Pb3SnSe2Te2 (R3m)

This crystal was modelled from Pb3CdSe2Te2 (R3m; itself made from PbTe by substitution) by replacing Cd by Sn.

Method
Our DFT code relaxed the cell in PBEsol, with our DFT code's soft PAW datasets, plane waves to 420 eV, Gaussian smearing of 0.02 eV. That geometry also served for G0W0@r2SCAN (VASP).

Computing times, on virtual CPUs of a shared AMD EPYC server
Method | k-points | One run
PBEsol (our DFT code) | 7×7×7 | 93 s on 1 CPU
r2SCAN (our DFT code) | 7×7×7 | 2.4 min on 1 CPU
mBEEF (VASP) | 7×7×7 | not given
HSE06 (our DFT code) | 4×4×4 | 94 s on 2 CPUs
B3LYP (our DFT code) | 4×4×4 | 98 s on 2 CPUs
G0W0@r2SCAN (VASP) | 4×4×4 | not given
One run is the wall time to compute the 8-atom cell from scratch, at fixed geometry with those k-points, plus any analysis of its bands, orbitals and charges, which differs between methods.

The G0W0@r2SCAN gap is rough, as its basis and k-mesh aren't fully converged. Spin-orbit coupling is left out of the properties listed below, though the crystal holds Pb and Te. For the thermal conductivity, force constants were fitted to randomly displaced supercells, with k-meshes of their own, for the phonons' Boltzmann equation with three-phonon, four-phonon and isotope scattering. The crystal is perfect, ordered and at its 0 K volume, and conduction and scattering by electrons are left out. With PBEsol, half of about 90 measured crystals came within a fifth and nine in ten within a factor of 1.7, not counting the softest and most anharmonic, for which no value is given. Heat that tunnels between modes is added, by Wigner's formula. Where vibrations are sensitive to thermal motion, as here, PBEsol has typically come out a sixth too low. A random alloy can conduct several times less than an ordered one, and tens of times less if its masses differ widely.

Properties
Property | PBEsol | G0W0@r2SCAN
Band gap (eV) | 0.19 | 0.57
Formation energy (eV/atom) | −0.429 | n/a
Volume per atom (Å³) | 30.25 | n/a
Mean lattice thermal conductivity at 300 K (W/(m K)) | 1.115 | n/a

The PBEsol gap is so narrow that the bands may be crossed or inverted. The hybrid B3LYP in our DFT code disagrees on the band gap, giving 1.09 eV. The tight-binding model GFN1-xTB disagrees on the volume per atom, giving 26.80 Å³.

Stability
The polar vibrations of monochalcogenides of Ge, Sn or Pb are sensitive to the pseudopotential, the basis and, with a narrow gap or none, the k-mesh. Under one functional, two programs can differ on them by tens of cm⁻¹, and even on whether the cell is stable, so a difference between methods needn't come from the functional. At 0 K, PBEsol finds no imaginary vibration at the zone centre.

Structure
data_Pb3SnSe2Te2
_symmetry_space_group_name_H-M 'R3m'
_symmetry_Int_Tables_number 160
_cell_length_a 4.407
_cell_length_b 4.407
_cell_length_c 43.158
_cell_angle_alpha 90
_cell_angle_beta 90
_cell_angle_gamma 120
loop_
_atom_site_label
_atom_site_fract_x
_atom_site_fract_y
_atom_site_fract_z
Se1 0 0 0.252
Se2 0 0 0.7496
Sn1 0 0 0.622
Te1 0 0 0.998
Te2 0 0 0.5007
Pb1 0 0 0.8789
Pb2 0 0 0.1222
Pb3 0 0 0.3766